Relaxed structures: MgSnO2

In MgSnO2, one O atom in 16 (site 5 of 6) was replaced by N or F. All runs used one cell of 32 atoms, in which the atoms and the lattice relaxed.

MgSnO2 (Cm), relaxed in r2SCAN+D3(BJ):
{"group": "Cm", "cell": {"a": 11.648, "b": 7.947, "c": 5.899, "beta": 100.45}, "sites": [["Mg", "2a", 0.1057, 0, 0.3008], ["Mg", "2a", 0.3621, 0, 0.7622], ["Mg", "4b", 0.0086, 0.2517, 0.9878], ["O", "2a", 0.2589, 0.5, 0.4793], ["O", "2a", 0.2673, 0, 0.4555], ["O", "2a", 0.4936, 0, 0.0267], ["O", "2a", 0.4993, 0.5, 0.9957], ["O", "4b", 0.1259, 0.2499, 0.2789], ["O", "4b", 0.3686, 0.2505, 0.7363], ["Sn", "2a", 0.0686, 0.5, 0.3888], ["Sn", "2a", 0.3106, 0.5, 0.8542], ["Sn", "4b", 0.3139, 0.2563, 0.3654]]}

MgSnO2 (Cm), relaxed in PBE+D3(BJ):
{"group": "Cm", "cell": {"a": 11.596, "b": 8.033, "c": 5.852, "beta": 98.69}, "sites": [["Mg", "2a", 0.1045, 0, 0.3012], ["Mg", "2a", 0.3614, 0, 0.7645], ["Mg", "4b", 0.0107, 0.2514, 0.9832], ["O", "2a", 0.003, 0, 0.9909], ["O", "2a", 0.2575, 0.5, 0.4824], ["O", "2a", 0.2651, 0, 0.4594], ["O", "2a", 0.4965, 0, 0.0203], ["O", "4b", 0.1241, 0.2487, 0.2785], ["O", "4b", 0.3688, 0.2493, 0.7395], ["Sn", "2a", 0.0656, 0.5, 0.3894], ["Sn", "2a", 0.3105, 0.5, 0.8618], ["Sn", "4b", 0.3143, 0.2558, 0.3639]]}

N substituting for O (site 5 of 6) in MgSnO2 (Cm), 1 in 16, spin-polarized, relaxed in r2SCAN+D3(BJ):
32
Lattice="0 -7.9378 0 -4.7104 3.9689 -5.926 7.0297 3.9689 -5.3922" pbc="T T T"
O 3.399 1.984 -9.777
O 3.399 5.954 -9.777
Mg 3.156 0 -9.642
Sn 2.577 3.969 -9.155
O -0.995 3.969 -8.664
N -1.105 0 -8.583
O 0.16 -1.974 -7.156
O 0.16 1.974 -7.156
Mg 5.745 0 -6.99
Mg 0.002 3.969 -7.003
Sn -0.587 0 -6.55
Sn 4.882 3.969 -6.371
Mg 1.471 -2.016 -5.666
Mg 1.471 2.016 -5.666
O 1.348 0 -5.644
O 6.89 3.969 -5.457
O 1.2 -3.969 -5.423
O 6.87 0 -5.347
O 2.24 -1.946 -3.858
O 2.24 1.946 -3.858
Sn -1.552 -1.904 -3.831
Sn -1.552 1.904 -3.831
Mg 2.049 0 -3.743
O -2.148 -3.969 -3.352
Sn 4.355 -2.052 -3.358
Sn 4.355 2.052 -3.358
Sn 1.519 -3.969 -3.267
O -2.349 0 -3.155
O -1.308 -5.977 -1.674
O -1.308 -1.961 -1.674
Mg -0.027 -5.95 -0.127
Mg -0.027 -1.988 -0.127

N substituting for O (site 5 of 6) in MgSnO2 (Cm), 1 in 16, spin-polarized, relaxed in PBE+D3(BJ):
32
Lattice="0 -8.0049 0 -4.7521 4.0025 -6.0198 6.8801 4.0025 -5.309" pbc="T T T"
O 3.226 1.997 -9.768
O 3.226 6.008 -9.768
Mg 2.969 0 -9.617
Sn 2.396 4.002 -9.155
O -1.162 4.002 -8.708
N -1.248 0 -8.63
O 0.022 -2 -7.183
O 0.022 2 -7.183
Mg -0.143 4.002 -7.036
O 5.561 -2.012 -6.948
O 5.561 2.012 -6.948
Mg 5.505 0 -6.845
Sn -0.733 0 -6.561
Sn 4.741 4.002 -6.249
Mg 1.387 -2.026 -5.721
O 1.295 0 -5.707
Mg 1.387 2.026 -5.721
O 1.139 -4.002 -5.498
O 6.785 0 -5.298
O 2.14 -1.96 -3.883
O 2.14 1.96 -3.883
Sn -1.561 -1.934 -3.826
Mg 1.948 0 -3.767
Sn -1.561 1.934 -3.826
O -2.23 -4.002 -3.31
Sn 1.411 -4.002 -3.3
Sn 4.264 -2.071 -3.314
Sn 4.264 2.071 -3.314
O -2.379 0 -3.143
Mg 0.059 -6 -0.166
Mg 0.059 -2.005 -0.166
O -0.058 0 -0.089

F substituting for O (site 5 of 6) in MgSnO2 (Cm), 1 in 16, spin-polarized, relaxed in r2SCAN+D3(BJ):
32
Lattice="0 -7.7212 0 -4.6161 3.8606 -6.0032 7.3347 3.8606 -5.8013" pbc="T T T"
O 3.848 1.967 -10.299
O 3.848 5.755 -10.299
Mg 3.477 0 -10.057
Sn 0.063 1.966 -9.626
Sn 3.012 3.861 -9.597
Sn 0.063 5.755 -9.626
O -0.71 3.861 -8.985
F -0.824 0 -8.932
O 0.273 -1.858 -7.452
O 0.273 1.858 -7.452
Mg 0.031 3.861 -7.184
Mg 5.552 0 -7.084
Sn 5.233 3.861 -6.77
Sn -0.597 0 -6.575
Mg 1.814 -1.907 -6.095
Mg 1.814 1.907 -6.095
O 7.237 3.861 -5.858
O 1.365 -3.861 -5.781
O 1.3 0 -5.708
O 7.016 0 -5.667
O 2.583 -1.979 -4.198
O 2.583 1.979 -4.198
Mg 2.24 0 -4.008
Sn -1.427 -1.924 -3.778
Sn -1.427 1.924 -3.778
Sn 1.558 -3.861 -3.694
O -2.194 -3.861 -3.232
O -2.229 0 -3.152
O -1.254 -5.801 -1.636
O -1.254 -1.92 -1.636
Mg 0.115 -5.747 -0.21
Mg 0.115 -1.974 -0.21

F substituting for O (site 5 of 6) in MgSnO2 (Cm), 1 in 16, spin-polarized, relaxed in PBE+D3(BJ):
32
Lattice="0 -7.8135 0 -4.7221 3.9068 -6.0717 7.1686 3.9068 -5.6103" pbc="T T T"
O 3.595 1.977 -10.155
O 3.595 5.837 -10.155
Mg 3.232 0 -9.92
Sn -0.16 2.01 -9.629
Sn -0.16 5.804 -9.629
Sn 2.765 3.907 -9.463
F -1.055 0 -8.9
O -0.973 3.907 -8.919
O 0.139 -1.889 -7.421
O 0.139 1.889 -7.421
O 5.903 -1.96 -7.236
O 5.903 1.96 -7.236
Mg -0.106 3.907 -7.164
Mg 5.39 0 -6.872
Sn 5.057 3.907 -6.555
Sn -0.728 0 -6.541
Mg 1.669 -1.939 -6.037
Mg 1.669 1.939 -6.037
O 1.246 -3.907 -5.751
O 1.223 0 -5.696
O 6.928 0 -5.512
O 2.431 -1.993 -4.127
O 2.431 1.993 -4.127
Mg 2.113 0 -3.942
Sn -1.495 -1.961 -3.789
Sn -1.495 1.961 -3.789
Sn 1.411 -3.907 -3.626
O -2.316 -3.907 -3.193
O -2.297 0 -3.163
Mg 0.151 -5.824 -0.222
Mg 0.151 -1.99 -0.222
O -0.04 0 -0.075
